Relaxed structures: Sc2PtPd

Films of Sc2PtPd with (110) faces were cut to different thicknesses. Each has the bulk's composition, and bare surfaces. The in-plane lattice was held at the bulk's, and all atoms relaxed.

The (110) surface of Sc2PtPd (Fm-3m), 6.9 Å film, relaxed in r2SCAN:
12
Lattice="4.6479 0 0 0 6.5731 0 0 0 17.6116" pbc="T T F"
Sc 0 1.619 6.47
Sc 0 4.954 6.47
Pt 2.324 0 6.704
Pd 2.324 3.287 6.669
Pd 0 0 8.806
Sc 2.324 1.648 8.806
Pt 0 3.287 8.806
Sc 2.324 4.925 8.806
Pt 2.324 0 10.908
Pd 2.324 3.287 10.943
Sc 0 1.619 11.142
Sc 0 4.954 11.142

The (110) surface of Sc2PtPd (Fm-3m), 6.9 Å film, relaxed in PBEsol:
12
Lattice="4.6116 0 0 0 6.5218 0 0 0 17.6116" pbc="T T F"
Sc 0 1.607 6.484
Sc 0 4.915 6.484
Pt 2.306 0 6.715
Pd 2.306 3.261 6.686
Pd 0 0 8.806
Sc 2.306 1.635 8.806
Pt 0 3.261 8.806
Sc 2.306 4.887 8.806
Pt 2.306 0 10.896
Pd 2.306 3.261 10.925
Sc 0 1.607 11.128
Sc 0 4.915 11.128

The (110) surface of Sc2PtPd (Fm-3m), 9.2 Å film, relaxed in r2SCAN:
16
Lattice="4.6479 0 0 0 6.5731 0 0 0 19.9174" pbc="T T F"
Sc 0 1.623 6.454
Sc 0 4.95 6.454
Pt 2.324 0 6.737
Pd 2.324 3.287 6.694
Pt 0 3.287 8.738
Pd 0 0 8.775
Sc 2.324 1.647 8.821
Sc 2.324 4.926 8.821
Sc 0 1.639 11.096
Pd 2.324 3.287 11.142
Sc 0 4.934 11.096
Pt 2.324 0 11.179
Pd 0 0 13.224
Pt 0 3.287 13.181
Sc 2.324 1.664 13.463
Sc 2.324 4.909 13.463

The (110) surface of Sc2PtPd (Fm-3m), 9.2 Å film, relaxed in PBEsol:
16
Lattice="4.6116 0 0 0 6.5218 0 0 0 19.9174" pbc="T T F"
Sc 0 1.61 6.472
Sc 0 4.912 6.472
Pd 2.306 3.261 6.724
Pt 2.306 0 6.758
Pt 0 3.261 8.742
Pd 0 0 8.774
Sc 2.306 1.633 8.836
Sc 2.306 4.888 8.836
Sc 0 1.627 11.082
Pd 2.306 3.261 11.144
Sc 0 4.894 11.082
Pt 2.306 0 11.175
Pd 0 0 13.193
Pt 0 3.261 13.159
Sc 2.306 1.651 13.445
Sc 2.306 4.871 13.445

The (110) surface of Sc2PtPd (Fm-3m), 11.5 Å film, relaxed in r2SCAN:
20
Lattice="4.6479 0 0 0 6.5731 0 0 0 22.2232" pbc="T T F"
Sc 0 1.62 6.456
Sc 0 4.953 6.456
Pt 2.324 0 6.72
Pd 2.324 3.287 6.673
Pt 0 3.287 8.747
Pd 0 0 8.811
Sc 2.324 1.649 8.8
Sc 2.324 4.924 8.8
Pt 2.324 0 11.112
Sc 0 1.648 11.112
Pd 2.324 3.287 11.112
Sc 0 4.925 11.112
Pd 0 0 13.412
Sc 2.324 1.649 13.423
Sc 2.324 4.924 13.423
Pt 0 3.287 13.476
Pt 2.324 0 15.504
Pd 2.324 3.287 15.55
Sc 0 1.62 15.767
Sc 0 4.953 15.767

The (110) surface of Sc2PtPd (Fm-3m), 11.5 Å film, relaxed in PBEsol:
20
Lattice="4.6116 0 0 0 6.5218 0 0 0 22.2232" pbc="T T F"
Sc 0 1.607 6.481
Sc 0 4.915 6.481
Pt 2.306 0 6.748
Pd 2.306 3.261 6.709
Pd 0 0 8.822
Sc 2.306 1.636 8.82
Pt 0 3.261 8.753
Sc 2.306 4.886 8.82
Pt 2.306 0 11.112
Sc 0 1.636 11.112
Pd 2.306 3.261 11.112
Sc 0 4.886 11.112
Pd 0 0 13.401
Sc 2.306 1.636 13.403
Sc 2.306 4.886 13.403
Pt 0 3.261 13.471
Pt 2.306 0 15.475
Pd 2.306 3.261 15.514
Sc 0 1.607 15.742
Sc 0 4.915 15.742

The (110) surface of Sc2PtPd (Fm-3m), 13.8 Å film, relaxed in r2SCAN:
24
Lattice="4.6479 0 0 0 6.5731 0 0 0 24.529" pbc="T T F"
Sc 0 1.618 6.425
Sc 0 4.955 6.425
Pt 2.324 0 6.707
Pd 2.324 3.287 6.662
Pt 0 3.287 8.71
Pd 0 0 8.765
Sc 2.324 1.65 8.793
Sc 2.324 4.923 8.793
Pt 2.324 0 11.13
Sc 0 1.648 11.085
Sc 0 4.925 11.085
Pd 2.324 3.287 11.16
Pd 0 0 13.369
Sc 2.324 1.638 13.444
Pt 0 3.287 13.399
Sc 2.324 4.935 13.444
Sc 0 1.636 15.736
Sc 0 4.937 15.736
Pt 2.324 0 15.819
Pd 2.324 3.287 15.764
Pt 0 3.287 17.822
Pd 0 0 17.867
Sc 2.324 1.668 18.104
Sc 2.324 4.905 18.104

The (110) surface of Sc2PtPd (Fm-3m), 13.8 Å film, relaxed in PBEsol:
24
Lattice="4.6116 0 0 0 6.5218 0 0 0 24.529" pbc="T T F"
Sc 0 1.605 6.458
Sc 0 4.917 6.458
Pt 2.306 0 6.747
Pd 2.306 3.261 6.706
Pt 0 3.261 8.719
Pd 0 0 8.782
Sc 2.306 1.638 8.825
Sc 2.306 4.883 8.825
Pt 2.306 0 11.144
Sc 0 1.637 11.087
Sc 0 4.885 11.087
Pd 2.306 3.261 11.186
Pd 0 0 13.343
Sc 2.306 1.624 13.442
Pt 0 3.261 13.385
Sc 2.306 4.898 13.442
Sc 0 1.623 15.704
Pd 2.306 3.261 15.747
Sc 0 4.899 15.704
Pt 2.306 0 15.81
Pd 0 0 17.823
Pt 0 3.261 17.782
Sc 2.306 1.656 18.071
Sc 2.306 4.866 18.071
